Relaxed structures: TaRh

In TaRh, every Ta atom was replaced by Nb, Mo or W. Each began in the structure of TaRh, and the atoms and the lattice relaxed within its symmetry.

TaRh (P21/m), relaxed in optB86b-vdW (VASP):
{"group": "P2_1/m", "cell": {"a": 2.831, "b": 4.583, "c": 4.899, "beta": 95.91}, "sites": [["Rh", "2e", 0.4808, 0.25, 0.8191], ["Ta", "2e", 0.0874, 0.25, 0.3102]]}

TaRh (P21/m), relaxed in r2SCAN+SOC (our DFT code):
{"group": "P2_1/m", "cell": {"a": 2.834, "b": 4.58, "c": 4.904, "beta": 96.88}, "sites": [["Rh", "2e", 0.4734, 0.25, 0.8183], ["Ta", "2e", 0.0931, 0.25, 0.3074]]}

NbRh (P21/m), relaxed in optB86b-vdW (VASP):
{"group": "P2_1/m", "cell": {"a": 2.825, "b": 4.591, "c": 4.909, "beta": 95.04}, "sites": [["Nb", "2e", 0.0837, 0.25, 0.3129], ["Rh", "2e", 0.4899, 0.25, 0.8209]]}

NbRh (P21/m), relaxed in r2SCAN+SOC (our DFT code):
{"group": "P2_1/m", "cell": {"a": 2.824, "b": 4.6, "c": 4.906, "beta": 96.45}, "sites": [["Nb", "2e", 0.0926, 0.25, 0.309], ["Rh", "2e", 0.4795, 0.25, 0.8191]]}

MoRh (P21/m), relaxed in r2SCAN (our DFT code):
{"group": "P2_1/m", "cell": {"a": 2.733, "b": 4.407, "c": 4.81, "beta": 90.01}, "sites": [["Mo", "2e", 0, 0.25, 0.6702], ["Rh", "2e", 0.4999, 0.75, 0.8267]]}

MoRh (started in P21/m), relaxed in PBEsol (our DFT code) (doubtful: it relaxed to a cell whose proportions differ from the given one's by over 8%):
{"group": "Pmma", "cell": {"a": 4.384, "b": 2.722, "c": 4.777}, "sites": [["Mo", "2e", 0.25, 0, 0.6707], ["Rh", "2f", 0.25, 0.5, 0.1733]]}

MoRh (P21/m), relaxed in optB86b-vdW (VASP):
{"group": "P2_1/m", "cell": {"a": 2.735, "b": 4.408, "c": 4.804, "beta": 90.01}, "sites": [["Mo", "2e", 0.0001, 0.25, 0.3296], ["Rh", "2e", 0.4999, 0.75, 0.1732]]}

MoRh (started in P21/m), relaxed in r2SCAN+SOC (our DFT code):
{"group": "Pmma", "cell": {"a": 4.405, "b": 2.734, "c": 4.809}, "sites": [["Mo", "2e", 0.25, 0, 0.6705], ["Rh", "2f", 0.25, 0.5, 0.1736]]}

WRh (Pmma), relaxed in optB86b-vdW (VASP):
{"group": "Pmma", "cell": {"a": 4.422, "b": 2.744, "c": 4.818}, "sites": [["Rh", "2e", 0.25, 0, 0.1738], ["W", "2f", 0.25, 0.5, 0.6721]]}

WRh (Pmma), relaxed in r2SCAN+SOC (our DFT code):
{"group": "Pmma", "cell": {"a": 4.424, "b": 2.745, "c": 4.816}, "sites": [["Rh", "2f", 0.25, 0.5, 0.1745], ["W", "2e", 0.25, 0, 0.6729]]}

MoRh (P21/m), held on the lattice of TaRh, relaxed in r2SCAN (our DFT code):
{"group": "P2_1/m", "cell": {"a": 2.832, "b": 4.584, "c": 4.905, "beta": 96.88}, "sites": [["Mo", "2e", 0.0194, 0.25, 0.33], ["Rh", "2e", 0.4775, 0.75, 0.1743]]}

MoRh (P21/m), held on the lattice of TaRh, relaxed in PBEsol (our DFT code):
{"group": "P2_1/m", "cell": {"a": 2.815, "b": 4.556, "c": 4.87, "beta": 95.78}, "sites": [["Mo", "2e", 0.0144, 0.25, 0.3292], ["Rh", "2e", 0.4818, 0.75, 0.1748]]}

MoRh (P21/m), held on the lattice of TaRh, relaxed in optB86b-vdW (VASP):
{"group": "P2_1/m", "cell": {"a": 2.831, "b": 4.583, "c": 4.898, "beta": 95.89}, "sites": [["Mo", "2e", 0.0126, 0.25, 0.3299], ["Rh", "2e", 0.4798, 0.75, 0.1751]]}

MoRh (P21/m), held on the lattice of TaRh, relaxed in r2SCAN+SOC (our DFT code):
{"group": "P2_1/m", "cell": {"a": 2.834, "b": 4.58, "c": 4.904, "beta": 96.89}, "sites": [["Mo", "2e", 0.019, 0.25, 0.3299], ["Rh", "2e", 0.4773, 0.75, 0.1744]]}
